Relaxed structures: TiCu

Films of TiCu with (110) faces were cut to different thicknesses. Each has the bulk's composition, and bare surfaces. The in-plane lattice was held at the bulk's, and all atoms relaxed.

The (110) surface of TiCu (P4/nmm), 4.4 Å film, relaxed in PBE (Quantum ESPRESSO):
8
Lattice="5.914 0 0 0 4.417 0 0 0 15.211" pbc="T T F"
Cu 0.671 1.104 6.477
Cu 5.243 3.313 6.477
Ti 3.862 1.104 6.642
Ti 2.052 3.313 6.642
Ti 2.052 1.104 8.569
Ti 3.862 3.313 8.569
Cu 5.243 1.104 8.733
Cu 0.671 3.313 8.733

The (110) surface of TiCu (P4/nmm), 6.6 Å film, relaxed in PBE (Quantum ESPRESSO):
12
Lattice="5.914 0 0 0 4.417 0 0 0 17.4219" pbc="T T F"
Cu 0.691 1.104 6.524
Cu 5.223 3.313 6.524
Ti 3.872 1.104 6.595
Ti 2.042 3.313 6.595
Ti 2.116 1.104 8.711
Cu 5.274 1.104 8.711
Cu 0.64 3.313 8.711
Ti 3.798 3.313 8.711
Ti 3.872 1.104 10.827
Ti 2.042 3.313 10.827
Cu 0.691 1.104 10.898
Cu 5.223 3.313 10.898
